Crystal record: MgWN2 (P63/mmc)

This crystal was built from ZnWN2 (P63/mmc) by replacing Zn by Mg.

How was it computed?
We optimised the atoms and lattice with plane-wave r2SCAN in our DFT code, keeping the symmetry. For comparison we relaxed it with the hybrid HSE06 (our DFT code) and PBEsol (our DFT code).

Computing times, on virtual CPUs of a shared AMD EPYC server
Method | k-points | One run
r2SCAN (our DFT code) | 15×15×4 | 33 s on 1 CPU
PBEsol (our DFT code) | 15×15×4 | 19 s on 1 CPU
TASK (VASP) | 15×15×4 | not given
r2SCAN+SOC (our DFT code) | 15×15×4 | 57 s on 1 CPU
DSH+SOC (our DFT code) | 9×9×2 | 2.4 min on 4 CPUs
HSE06 (our DFT code) | 14×14×4 | 22 s on 6 CPUs
RPA@r2SCAN (VASP) | n/a | not given
One run is the wall time to compute the 8-atom cell from scratch, at fixed geometry with those k-points, plus any analysis of its bands, orbitals and charges, which differs between methods. One run of DSH+SOC (our DFT code) leaves out the run for its permittivity. The RPA's time for a cell covers about twenty starts of its program, on the primitive cell and several k-meshes, which count as one run.

Spin-orbit coupling is left out of the properties listed below, though the crystal holds W.

Where are the atoms?
data_MgWN2
_symmetry_space_group_name_H-M 'P63/mmc'
_symmetry_Int_Tables_number 194
_cell_length_a 2.909
_cell_length_b 2.909
_cell_length_c 10.566
_cell_angle_alpha 90
_cell_angle_beta 90
_cell_angle_gamma 120
loop_
_atom_site_label
_atom_site_fract_x
_atom_site_fract_y
_atom_site_fract_z
N1 0.6667 0.3333 0.1271
Mg1 0 0 0
W1 0.3333 0.6667 0.25

What does the calculation predict?
Property | r2SCAN | HSE06 | PBEsol
Band gap (eV) | 1.18 | 1.56 | 1.04
Formation energy (eV/atom) | −1.075 | −0.952 | −1.054
Volume per atom (Å³) | 9.68 | 9.58 | 9.62
Bulk modulus (GPa) | 279 | 288 | 273

In r2SCAN the gap is indirect; the valence edge is mainly W d and N p; the conduction edge is mainly W d. The machine-learned potential MACE-MPA-0 disagrees on the bulk modulus, giving 159 GPa.

What has been measured?
The measured lattice constant a is 2.91097 Å (Rom et al., 2023), while r2SCAN gives 2.909 Å. The measured lattice constant c is 10.5857 Å (Rom et al., 2023), while r2SCAN gives 10.566 Å. The measured volume per atom is 9.71 Å³ (Rom et al., 2023), while r2SCAN gives 9.68 Å³.

What is known of its stability?
At 0 K, PBEsol finds no imaginary vibration at the zone centre. The RPA's numerical error is about 5 meV per atom in a crystal with a clear gap and 15 in one without, or at times three times that, so it doesn't resolve smaller differences. In RPA@r2SCAN (VASP), at the r2SCAN geometry, this crystal's formation energy from the elements is −0.997 eV/atom.